Crystal record: CaNbO2 (R-3m)

This crystal was derived from CaVO2 (R-3m) by replacing V by Nb.

The geometry is from PBEsol (VASP, 520 eV cutoff) under symmetry constraints. Values from the machine-learned potential PET-OMat-S and r2SCAN (GPAW) follow a separate relaxation.

Computing times, on virtual CPUs of a shared Intel Xeon server
Method | k-points | One run
PBEsol (VASP) | 11×7×7 | not given
TASK (VASP) | 11×7×7 | not given
r2SCAN (GPAW) | 11×7×7 | 9.7 min on 8 CPUs
HSE06 (VASP) | 6×4×4 | not given
PET-OMat-S | n/a | under 1 s on 1 CPU
PBEsol+DMFT (w2dynamics) | 14×14×14 | not given
One run is the wall time to compute the 8-atom cell from scratch, at fixed geometry with those k-points, plus any analysis of its bands, orbitals and charges, which differs between methods. DMFT's k-points and times are for primitive cells, which can have fewer atoms, and one run covers its bands and all the iterations of its loop.

A machine-learned potential finds that this structure, once disturbed, distorts and gains at least 50 meV per atom. The density of states is a broadened average over interpolated bands, and can be 20% or more from the value at the Fermi level itself.

data_CaNbO2
_symmetry_space_group_name_H-M 'R-3m'
_symmetry_Int_Tables_number 166
_cell_length_a 3.074
_cell_length_b 3.074
_cell_length_c 16.905
_cell_angle_alpha 90
_cell_angle_beta 90
_cell_angle_gamma 120
loop_
_atom_site_label
_atom_site_fract_x
_atom_site_fract_y
_atom_site_fract_z
O1 0 0 0.2494
Ca1 0 0 0
Nb1 0 0 0.5

At 0 K, PBEsol finds it unstable, with imaginary vibration at the zone centre (down to 155i cm⁻¹).

Property | PBEsol | PET-OMat-S | r2SCAN
Formation energy (eV/atom) | −2.327 | n/a | −2.372
Volume per atom (Å³) | 11.53 | 12.04 | 11.81
Bulk modulus (GPa) | n/a | 175 | n/a
Density of states within 0.4 eV of E_F (states/eV per atom) | 0.29 | n/a | 0.28

It has no band gap in PBEsol, and the states at the Fermi level are mainly Nb d. Dynamical mean-field theory (PBEsol+DMFT in w2dynamics; U = 3.1 eV and J = 0.48 eV on Nb d; a static U of 8 eV on O p) describes the paramagnet at 600 K. Such results depend on U and J, and some true Mott insulators stay metals. The paramagnet is a Fermi liquid. It has a mass enhancement of 1.2 and no large unscreened d moment.